Relaxed structures: LaPd2Sn

In LaPd2Sn, every Sn atom was replaced by Al, Ga or Cd. Each began in the structure of LaPd2Sn, and the atoms and the lattice relaxed within its symmetry.

LaPd2Sn (R-3m), relaxed in PBEsol (our DFT code):
{"group": "R-3m", "cell": {"a": 4.625, "c": 13.997}, "sites": [["La", "3a", 0, 0, 0], ["Pd", "6c", 0, 0, 0.2123], ["Sn", "3b", 0, 0, 0.5]]}

LaPd2Sn (R-3m), relaxed in optB86b-vdW (VASP):
{"group": "R-3m", "cell": {"a": 4.664, "c": 13.974}, "sites": [["La", "3a", 0, 0, 0], ["Pd", "6c", 0, 0, 0.2149], ["Sn", "3b", 0, 0, 0.5]]}

LaPd2Sn (R-3m), relaxed in rSCAN (GPAW):
{"group": "R-3m", "cell": {"a": 4.653, "c": 14.415}, "sites": [["La", "3a", 0, 0, 0], ["Pd", "6c", 0, 0, 0.2093], ["Sn", "3b", 0, 0, 0.5]]}

LaPd2Sn (R-3m), relaxed in SCAN+rVV10 (VASP):
{"group": "R-3m", "cell": {"a": 4.616, "c": 14.35}, "sites": [["La", "3a", 0, 0, 0], ["Pd", "6c", 0, 0, 0.2095], ["Sn", "3b", 0, 0, 0.5]]}

LaPd2Sn (R-3m), relaxed in HSE06 (our DFT code):
{"group": "R-3m", "cell": {"a": 4.674, "c": 14.149}, "sites": [["La", "3a", 0, 0, 0], ["Pd", "6c", 0, 0, 0.211], ["Sn", "3b", 0, 0, 0.5]]}

LaPd2Al (R-3m), relaxed in PBEsol (our DFT code):
{"group": "R-3m", "cell": {"a": 4.367, "c": 14.688}, "sites": [["Al", "3b", 0, 0, 0.5], ["La", "3a", 0, 0, 0], ["Pd", "6c", 0, 0, 0.2089]]}

LaPd2Al (R-3m), relaxed in optB86b-vdW (VASP):
{"group": "R-3m", "cell": {"a": 4.391, "c": 14.793}, "sites": [["Al", "3b", 0, 0, 0.5], ["La", "3a", 0, 0, 0], ["Pd", "6c", 0, 0, 0.2098]]}

LaPd2Al (R-3m), relaxed in rSCAN (GPAW):
{"group": "R-3m", "cell": {"a": 4.399, "c": 14.991}, "sites": [["Al", "3b", 0, 0, 0.5], ["La", "3a", 0, 0, 0], ["Pd", "6c", 0, 0, 0.2076]]}

LaPd2Al (R-3m), relaxed in SCAN+rVV10 (VASP):
{"group": "R-3m", "cell": {"a": 4.331, "c": 15.118}, "sites": [["Al", "3b", 0, 0, 0.5], ["La", "3a", 0, 0, 0], ["Pd", "6c", 0, 0, 0.2077]]}

LaPd2Al (R-3m), relaxed in HSE06 (our DFT code):
{"group": "R-3m", "cell": {"a": 4.411, "c": 14.871}, "sites": [["Al", "3b", 0, 0, 0.5], ["La", "3a", 0, 0, 0], ["Pd", "6c", 0, 0, 0.2075]]}

LaPd2Ga (R-3m), relaxed in optB86b-vdW (VASP):
{"group": "R-3m", "cell": {"a": 4.417, "c": 14.509}, "sites": [["Ga", "3b", 0, 0, 0.5], ["La", "3a", 0, 0, 0], ["Pd", "6c", 0, 0, 0.2108]]}

LaPd2Ga (R-3m), relaxed in rSCAN (GPAW):
{"group": "R-3m", "cell": {"a": 4.412, "c": 14.752}, "sites": [["Ga", "3b", 0, 0, 0.5], ["La", "3a", 0, 0, 0], ["Pd", "6c", 0, 0, 0.2084]]}

LaPd2Ga (R-3m), relaxed in SCAN+rVV10 (VASP):
{"group": "R-3m", "cell": {"a": 4.377, "c": 14.717}, "sites": [["Ga", "3b", 0, 0, 0.5], ["La", "3a", 0, 0, 0], ["Pd", "6c", 0, 0, 0.2078]]}

LaPd2Cd (R-3m), relaxed in optB86b-vdW (VASP):
{"group": "R-3m", "cell": {"a": 4.654, "c": 13.905}, "sites": [["Cd", "3b", 0, 0, 0.5], ["La", "3a", 0, 0, 0], ["Pd", "6c", 0, 0, 0.2159]]}

LaPd2Cd (R-3m), relaxed in rSCAN (GPAW):
{"group": "R-3m", "cell": {"a": 4.646, "c": 14.214}, "sites": [["Cd", "3b", 0, 0, 0.5], ["La", "3a", 0, 0, 0], ["Pd", "6c", 0, 0, 0.2124]]}

LaPd2Cd (R-3m), relaxed in SCAN+rVV10 (VASP):
{"group": "R-3m", "cell": {"a": 4.619, "c": 14.087}, "sites": [["Cd", "3b", 0, 0, 0.5], ["La", "3a", 0, 0, 0], ["Pd", "6c", 0, 0, 0.2121]]}

LaPd2Cd (R-3m), relaxed in HSE06 (our DFT code):
{"group": "R-3m", "cell": {"a": 4.68, "c": 14.081}, "sites": [["Cd", "3b", 0, 0, 0.5], ["La", "3a", 0, 0, 0], ["Pd", "6c", 0, 0, 0.2128]]}

LaPd2Ga (R-3m), held on the lattice of LaPd2Sn, relaxed in r2SCAN (our DFT code):
{"group": "R-3m", "cell": {"a": 4.648, "c": 14.428}, "sites": [["Ga", "3b", 0, 0, 0.5], ["La", "3a", 0, 0, 0], ["Pd", "6c", 0, 0, 0.2044]]}

LaPd2Ga (R-3m), held on the lattice of LaPd2Sn, relaxed in PBEsol (our DFT code):
{"group": "R-3m", "cell": {"a": 4.625, "c": 13.997}, "sites": [["Ga", "3b", 0, 0, 0.5], ["La", "3a", 0, 0, 0], ["Pd", "6c", 0, 0, 0.2065]]}

LaPd2Ga (R-3m), held on the lattice of LaPd2Sn, relaxed in optB86b-vdW (VASP):
{"group": "R-3m", "cell": {"a": 4.664, "c": 13.977}, "sites": [["Ga", "3b", 0, 0, 0.5], ["La", "3a", 0, 0, 0], ["Pd", "6c", 0, 0, 0.2094]]}

LaPd2Ga (R-3m), held on the lattice of LaPd2Sn, relaxed in rSCAN (GPAW):
{"group": "R-3m", "cell": {"a": 4.653, "c": 14.417}, "sites": [["Ga", "3b", 0, 0, 0.5], ["La", "3a", 0, 0, 0], ["Pd", "6c", 0, 0, 0.2048]]}

LaPd2Ga (R-3m), held on the lattice of LaPd2Sn, relaxed in SCAN+rVV10 (VASP):
{"group": "R-3m", "cell": {"a": 4.616, "c": 14.354}, "sites": [["Ga", "3b", 0, 0, 0.5], ["La", "3a", 0, 0, 0], ["Pd", "6c", 0, 0, 0.2042]]}

LaPd2Ga (R-3m), held on the lattice of LaPd2Sn, relaxed in HSE06 (our DFT code):
{"group": "R-3m", "cell": {"a": 4.674, "c": 14.155}, "sites": [["Ga", "3b", 0, 0, 0.5], ["La", "3a", 0, 0, 0], ["Pd", "6c", 0, 0, 0.2062]]}
